Relaxed structures: Ca2RuO4

In Ca2RuO4, every Ru atom was replaced by Rh, Ta, Os or Ir. Each began in the structure of Ca2RuO4, and the atoms and the lattice relaxed within its symmetry.

Ca2RuO4 (Cmce), spin-polarized, unstable to distortion according to a learned potential, relaxed in LDA (SIESTA) (doubtful):
{"group": "Cmce", "cell": {"a": 12.35, "b": 5.176, "c": 5.18}, "sites": [["Ca", "8d", 0.154, 0, 0.5], ["O", "8d", 0.1657, 0, 0], ["O", "8f", 0, 0.181, 0.3188], ["Ru", "4a", 0, 0, 0]]}

Ca2RhO4 (Cmce), spin-polarized, unstable to distortion according to a learned potential, relaxed in PBEsol (Quantum ESPRESSO):
{"group": "Cmce", "cell": {"a": 12.37, "b": 5.256, "c": 5.256}, "sites": [["Ca", "8d", 0.1527, 0, 0.5], ["O", "8d", 0.1652, 0, 0], ["O", "8f", 0, 0.1769, 0.3231], ["Rh", "4a", 0, 0, 0]]}

Ca2RhO4 (Cmce), spin-polarized, unstable to distortion according to a learned potential, relaxed in LDA (SIESTA) (doubtful):
{"group": "Cmce", "cell": {"a": 12.292, "b": 5.19, "c": 5.193}, "sites": [["Ca", "8d", 0.1531, 0, 0.5], ["O", "8d", 0.1651, 0, 0], ["O", "8f", 0, 0.1758, 0.3241], ["Rh", "4a", 0, 0, 0]]}

Ca2TaO4 (Cmce), unstable to distortion according to a learned potential, relaxed in r2SCAN (VASP):
{"group": "Cmce", "cell": {"a": 12.534, "b": 5.449, "c": 5.46}, "sites": [["Ca", "8d", 0.1539, 0, 0.5], ["O", "8d", 0.166, 0, 0], ["O", "8f", 0, 0.1877, 0.3118], ["Ta", "4a", 0, 0, 0]]}

Ca2TaO4 (Cmce), unstable to distortion according to a learned potential, relaxed in PBEsol (Quantum ESPRESSO):
{"group": "Cmce", "cell": {"a": 12.412, "b": 5.429, "c": 5.441}, "sites": [["Ca", "8d", 0.154, 0, 0.5], ["O", "8d", 0.1664, 0, 0], ["O", "8f", 0, 0.1859, 0.3135], ["Ta", "4a", 0, 0, 0]]}

Ca2TaO4 (Cmce), unstable to distortion according to a learned potential, relaxed in LDA (SIESTA):
{"group": "Cmce", "cell": {"a": 12.39, "b": 5.345, "c": 5.348}, "sites": [["Ca", "8d", 0.1549, 0, 0.5], ["O", "8d", 0.1658, 0, 0], ["O", "8f", 0, 0.1816, 0.318], ["Ta", "4a", 0, 0, 0]]}

Ca2OsO4 (Cmce), spin-polarized, unstable to distortion according to a learned potential, relaxed in PBEsol (Quantum ESPRESSO) (doubtful):
{"group": "Cmce", "cell": {"a": 12.389, "b": 5.281, "c": 5.298}, "sites": [["Ca", "8d", 0.1534, 0, 0.5], ["O", "8d", 0.1664, 0, 0], ["O", "8f", 0, 0.1841, 0.3154], ["Os", "4a", 0, 0, 0]]}

Ca2OsO4 (Cmce), spin-polarized, unstable to distortion according to a learned potential, relaxed in LDA (SIESTA) (doubtful):
{"group": "Cmce", "cell": {"a": 12.291, "b": 5.248, "c": 5.224}, "sites": [["Ca", "8d", 0.1534, 0, 0.5], ["O", "8d", 0.1664, 0, 0], ["O", "8f", 0, 0.1849, 0.6842], ["Os", "4a", 0, 0, 0]]}

Ca2IrO4 (Cmce), unstable to distortion according to a learned potential, relaxed in PBEsol (Quantum ESPRESSO):
{"group": "Cmce", "cell": {"a": 12.32, "b": 5.309, "c": 5.318}, "sites": [["Ca", "8d", 0.1521, 0, 0.5], ["Ir", "4a", 0, 0, 0], ["O", "8d", 0.1656, 0, 0], ["O", "8f", 0, 0.1759, 0.3238]]}

Ca2IrO4 (Cmce), unstable to distortion according to a learned potential, relaxed in LDA (SIESTA):
{"group": "Cmce", "cell": {"a": 12.258, "b": 5.247, "c": 5.244}, "sites": [["Ca", "8d", 0.1528, 0, 0.5], ["Ir", "4a", 0, 0, 0], ["O", "8d", 0.1655, 0, 0], ["O", "8f", 0, 0.1746, 0.6745]]}

Ca2TaO4 (Cmce), held on the lattice of Ca2RuO4, relaxed in r2SCAN (VASP):
{"group": "Cmce", "cell": {"a": 12.515, "b": 5.287, "c": 5.289}, "sites": [["Ca", "8d", 0.1562, 0, 0.5], ["O", "8d", 0.1662, 0, 0], ["O", "8f", 0, 0.1756, 0.3242], ["Ta", "4a", 0, 0, 0]]}

Ca2TaO4 (Cmce), held on the lattice of Ca2RuO4, relaxed in PBEsol (Quantum ESPRESSO):
{"group": "Cmce", "cell": {"a": 12.423, "b": 5.233, "c": 5.236}, "sites": [["Ca", "8d", 0.1569, 0, 0.5], ["O", "8d", 0.1664, 0, 0], ["O", "8f", 0, 0.171, 0.3289], ["Ta", "4a", 0, 0, 0]]}

Ca2TaO4 (Cmce), held on the lattice of Ca2RuO4, relaxed in LDA (SIESTA):
{"group": "Cmce", "cell": {"a": 12.35, "b": 5.176, "c": 5.18}, "sites": [["Ca", "8d", 0.1574, 0, 0.5], ["O", "8d", 0.1659, 0, 0], ["O", "8f", 0, 0.1694, 0.3303], ["Ta", "4a", 0, 0, 0]]}
